Computed properties of Pb2NCl (Pma2)

The starting structure is that of PbO (Pbcm), with O replaced by equal parts of N and Cl in one ordered arrangement.

We optimised the atoms and lattice with plane-wave rVV10 in Quantum ESPRESSO, keeping the symmetry. We then ran the hybrid HSE06 (our DFT code) and r2SCAN+rVV10 (VASP) on the result.

Computing times, on virtual CPUs of a shared Intel Xeon (Granite Rapids) server
Method | k-points | One run
rVV10 (Quantum ESPRESSO) | 5×4×4 | 2.4 min on 4 CPUs
r2SCAN+rVV10 (VASP) | 5×4×4 | not given
HSE06 (our DFT code) | 3×2×2 | not given
One run is the wall time to compute the 8-atom cell from scratch, at fixed geometry with those k-points, plus any analysis of its bands, orbitals and charges, which differs between methods.

A machine-learned potential finds that this structure, once disturbed, distorts and gains at least 167 meV per atom. Spin-orbit coupling is left out of the properties listed below, though the crystal holds Pb. The geometry comes from the rVV10 functional, which tends to make lattice constants too large, by up to about 3%.

The crystal is orthorhombic (Pma2). Its primitive cell in fractional coordinates:
a, b, c = 5.555, 6.464, 6.175 Å; α, β, γ = 90°, 90°, 90°
N 0.75 0.6544 0.8387
N 0.25 0.3456 0.8387
Cl 0.25 0.8395 0.2258
Cl 0.75 0.1605 0.2258
Pb 0.25 0.6861 0.7493
Pb 0.75 0.6978 0.1862
Pb 0.25 0.3022 0.1862
Pb 0.75 0.3139 0.7493

Property | Method and value
Band gap (eV) | rVV10 gives 0.63, HSE06 gives 1.30, r2SCAN+rVV10 gives 0.86
Formation energy (eV/atom) | rVV10 gives −0.024
Volume per atom (Å³) | rVV10 gives 27.72
Harmonic-mean electron mass (m_e) | rVV10 gives 1.017, r2SCAN+rVV10 gives 0.864

In rVV10 the gap is indirect; the valence edge is mainly N p; the conduction edge is mainly Pb p and N p.

At 0 K, rVV10 in our DFT code finds it unstable, with imaginary vibration at the zone centre (down to 196i cm⁻¹).